Relaxed structures: MgZr

In MgZr, every Mg atom was replaced by Al, Zn or Ag. Each began in the structure of MgZr, and the atoms and the lattice relaxed within its symmetry.

MgZr (P-3m1), relaxed in r2SCAN (our DFT code):
{"group": "P-3m1", "cell": {"a": 3.216, "c": 10.399}, "sites": [["Mg", "2d", "1/3", "2/3", 0.125], ["Zr", "2d", "1/3", "2/3", 0.6193]]}

MgZr (P-3m1), relaxed in PBEsol (our DFT code):
{"group": "P-3m1", "cell": {"a": 3.172, "c": 10.337}, "sites": [["Mg", "2d", "1/3", "2/3", 0.126], ["Zr", "2d", "1/3", "2/3", 0.6193]]}

MgZr (P-3m1), relaxed in AM05 (VASP):
{"group": "P-3m1", "cell": {"a": 3.177, "c": 10.345}, "sites": [["Mg", "2d", "1/3", "2/3", 0.126], ["Zr", "2d", "1/3", "2/3", 0.619]]}

MgZr (P-3m1), relaxed in LAK (VASP):
{"group": "P-3m1", "cell": {"a": 3.265, "c": 10.434}, "sites": [["Mg", "2d", "1/3", "2/3", 0.1234], ["Zr", "2d", "1/3", "2/3", 0.6207]]}

MgZr (P-3m1), relaxed in TM (VASP):
{"group": "P-3m1", "cell": {"a": 3.195, "c": 10.318}, "sites": [["Mg", "2d", "1/3", "2/3", 0.1246], ["Zr", "2d", "1/3", "2/3", 0.6203]]}

MgZr (P-3m1), relaxed in HSE06 (our DFT code):
{"group": "P-3m1", "cell": {"a": 3.233, "c": 10.366}, "sites": [["Mg", "2d", "1/3", "2/3", 0.126], ["Zr", "2d", "1/3", "2/3", 0.6183]]}

AlZr (P-3m1), relaxed in r2SCAN (our DFT code):
{"group": "P-3m1", "cell": {"a": 3.174, "c": 9.34}, "sites": [["Al", "2d", "1/3", "2/3", 0.1109], ["Zr", "2d", "1/3", "2/3", 0.6365]]}

AlZr (P-3m1), relaxed in PBEsol (our DFT code):
{"group": "P-3m1", "cell": {"a": 3.133, "c": 9.343}, "sites": [["Al", "2d", "1/3", "2/3", 0.1125], ["Zr", "2d", "1/3", "2/3", 0.6357]]}

AlZr (P-3m1), relaxed in AM05 (VASP):
{"group": "P-3m1", "cell": {"a": 3.129, "c": 9.353}, "sites": [["Al", "2d", "1/3", "2/3", 0.1125], ["Zr", "2d", "1/3", "2/3", 0.6357]]}

AlZr (P-3m1), relaxed in LAK (VASP):
{"group": "P-3m1", "cell": {"a": 3.228, "c": 9.318}, "sites": [["Al", "2d", "1/3", "2/3", 0.1085], ["Zr", "2d", "1/3", "2/3", 0.6385]]}

AlZr (P-3m1), relaxed in TM (VASP):
{"group": "P-3m1", "cell": {"a": 3.151, "c": 9.32}, "sites": [["Al", "2d", "1/3", "2/3", 0.111], ["Zr", "2d", "1/3", "2/3", 0.637]]}

AlZr (P-3m1), relaxed in HSE06 (our DFT code):
{"group": "P-3m1", "cell": {"a": 3.204, "c": 9.21}, "sites": [["Al", "2d", "1/3", "2/3", 0.1102], ["Zr", "2d", "1/3", "2/3", 0.6358]]}

ZnZr (P-3m1), relaxed in r2SCAN (our DFT code):
{"group": "P-3m1", "cell": {"a": 3.172, "c": 9.046}, "sites": [["Zn", "2d", "1/3", "2/3", 0.1056], ["Zr", "2d", "1/3", "2/3", 0.6397]]}

ZnZr (P-3m1), relaxed in PBEsol (our DFT code):
{"group": "P-3m1", "cell": {"a": 3.081, "c": 9.181}, "sites": [["Zn", "2d", "1/3", "2/3", 0.1072], ["Zr", "2d", "1/3", "2/3", 0.6388]]}

ZnZr (P-3m1), relaxed in AM05 (VASP):
{"group": "P-3m1", "cell": {"a": 3.08, "c": 9.215}, "sites": [["Zn", "2d", "1/3", "2/3", 0.108], ["Zr", "2d", "1/3", "2/3", 0.6381]]}

ZnZr (P-3m1), relaxed in LAK (VASP):
{"group": "P-3m1", "cell": {"a": 3.233, "c": 9.306}, "sites": [["Zn", "2d", "1/3", "2/3", 0.1074], ["Zr", "2d", "1/3", "2/3", 0.6375]]}

ZnZr (P-3m1), relaxed in TM (VASP):
{"group": "P-3m1", "cell": {"a": 3.107, "c": 9.157}, "sites": [["Zn", "2d", "1/3", "2/3", 0.1056], ["Zr", "2d", "1/3", "2/3", 0.64]]}

ZnZr (P-3m1), relaxed in HSE06 (our DFT code):
{"group": "P-3m1", "cell": {"a": 3.161, "c": 9.307}, "sites": [["Zn", "2d", "1/3", "2/3", 0.1113], ["Zr", "2d", "1/3", "2/3", 0.6341]]}

AgZr (P-3m1), relaxed in r2SCAN (our DFT code):
{"group": "P-3m1", "cell": {"a": 3.052, "c": 10.045}, "sites": [["Ag", "2d", "1/3", "2/3", 0.1152], ["Zr", "2d", "1/3", "2/3", 0.6396]]}

AgZr (P-3m1), relaxed in PBEsol (our DFT code):
{"group": "P-3m1", "cell": {"a": 2.98, "c": 10.054}, "sites": [["Ag", "2d", "1/3", "2/3", 0.1151], ["Zr", "2d", "1/3", "2/3", 0.6399]]}

AgZr (P-3m1), relaxed in AM05 (VASP):
{"group": "P-3m1", "cell": {"a": 2.985, "c": 10.037}, "sites": [["Ag", "2d", "1/3", "2/3", 0.1152], ["Zr", "2d", "1/3", "2/3", 0.6398]]}

AgZr (P-3m1), relaxed in LAK (VASP) (doubtful: it relaxed to a cell whose proportions differ from the given one's by over 8%):
{"group": "P-3m1", "cell": {"a": 3.266, "c": 9.779}, "sites": [["Ag", "2d", "1/3", "2/3", 0.1209], ["Zr", "2d", "1/3", "2/3", 0.6276]]}

AgZr (P-3m1), relaxed in TM (VASP):
{"group": "P-3m1", "cell": {"a": 3.02, "c": 10.005}, "sites": [["Ag", "2d", "1/3", "2/3", 0.1147], ["Zr", "2d", "1/3", "2/3", 0.6395]]}

AgZr (P-3m1), relaxed in HSE06 (our DFT code) (doubtful: it relaxed to a cell whose proportions differ from the given one's by over 8%):
{"group": "P-3m1", "cell": {"a": 3.187, "c": 9.567}, "sites": [["Ag", "2d", "1/3", "2/3", 0.12], ["Zr", "2d", "1/3", "2/3", 0.629]]}

ZnZr (P-3m1), held on the lattice of MgZr, relaxed in r2SCAN (our DFT code):
{"group": "P-3m1", "cell": {"a": 3.216, "c": 10.402}, "sites": [["Zn", "2d", "1/3", "2/3", 0.1232], ["Zr", "2d", "1/3", "2/3", 0.6291]]}

ZnZr (P-3m1), held on the lattice of MgZr, relaxed in PBEsol (our DFT code):
{"group": "P-3m1", "cell": {"a": 3.172, "c": 10.337}, "sites": [["Zn", "2d", "1/3", "2/3", 0.118], ["Zr", "2d", "1/3", "2/3", 0.6369]]}

ZnZr (P-3m1), held on the lattice of MgZr, relaxed in AM05 (VASP):
{"group": "P-3m1", "cell": {"a": 3.177, "c": 10.345}, "sites": [["Zn", "2d", "1/3", "2/3", 0.1242], ["Zr", "2d", "1/3", "2/3", 0.6292]]}

ZnZr (P-3m1), held on the lattice of MgZr, relaxed in LAK (VASP):
{"group": "P-3m1", "cell": {"a": 3.265, "c": 10.431}, "sites": [["Zn", "2d", "1/3", "2/3", 0.1242], ["Zr", "2d", "1/3", "2/3", 0.6276]]}

ZnZr (P-3m1), held on the lattice of MgZr, relaxed in TM (VASP):
{"group": "P-3m1", "cell": {"a": 3.195, "c": 10.319}, "sites": [["Zn", "2d", "1/3", "2/3", 0.125], ["Zr", "2d", "1/3", "2/3", 0.6302]]}

ZnZr (P-3m1), held on the lattice of MgZr, relaxed in HSE06 (our DFT code):
{"group": "P-3m1", "cell": {"a": 3.234, "c": 10.362}, "sites": [["Zn", "2d", "1/3", "2/3", 0.1274], ["Zr", "2d", "1/3", "2/3", 0.6243]]}
